Computed properties of Ir2CoPtAl4 (Cmmm)

This crystal was built from Ru2CoPtAl4 (Cmmm; itself made from RuAl by substitution) by replacing Ru by Ir.

How was it computed?
Structure relaxed by r2SCAN in the program VASP. Also run on that structure: LDA (GPAW). Relaxed separately: PBEsol (VASP) and the machine-learned potential MACE-MPA-0.

Computing times, on virtual CPUs of a shared Intel Xeon server
Method | k-points | One run
r2SCAN (VASP) | 7×7×13 | not given
r2SCAN (GPAW) | 7×7×13 | 8.7 min on 8 CPUs
PBEsol (VASP) | 7×7×13 | not given
LDA (GPAW) | 7×7×13 | 3.7 min on 8 CPUs
r2SCAN+rVV10 (VASP) | 7×7×13 | not given
MACE-MPA-0 | n/a | under 1 s on 1 CPU
One run is the wall time to compute the 8-atom cell from scratch, at fixed geometry with those k-points, plus any analysis of its bands, orbitals and charges, which differs between methods.

r2SCAN tends to overstate a metal's moments. The density of states is a broadened average over interpolated bands, and can be 20% or more from the value at the Fermi level itself. Bulk Ir2CoPtAl4 was computed with parallel spins. At its relaxed geometry under PBEsol, one antiparallel start ends about 30 meV per magnetic atom higher, and no other order was tried. That test may not hold for r2SCAN, which finds much larger moments.

Where are the atoms?
data_Ir2CoPtAl4
_symmetry_space_group_name_H-M 'Cmmm'
_symmetry_Int_Tables_number 65
_cell_length_a 5.927
_cell_length_b 11.947
_cell_length_c 2.988
_cell_angle_alpha 90
_cell_angle_beta 90
_cell_angle_gamma 90
loop_
_atom_site_label
_atom_site_fract_x
_atom_site_fract_y
_atom_site_fract_z
Al1 0.2641 0.1225 0
Co1 0 0.5 0.5
Ir1 0 0.2464 0.5
Pt1 0 0 0.5

What does the calculation predict?
Property | r2SCAN | PBEsol | MACE-MPA-0 | LDA
Formation energy (eV/atom) | −0.942 | −0.854 | −0.847 | n/a
Spin moment per atom (μB) | 0.15 | 0.11 | n/a | 0.07
Volume per atom (Å³) | 13.22 | 13.12 | 13.42 | n/a
Bulk modulus (GPa) | n/a | n/a | 219 | n/a
Density of states at E_F (states/eV per atom) | 0.21 | 0.37 | n/a | 0.47

It has no band gap in r2SCAN.

What is known of its stability?
At 0 K, MACE-MPA-0 finds no imaginary vibration in a supercell of 16 atoms.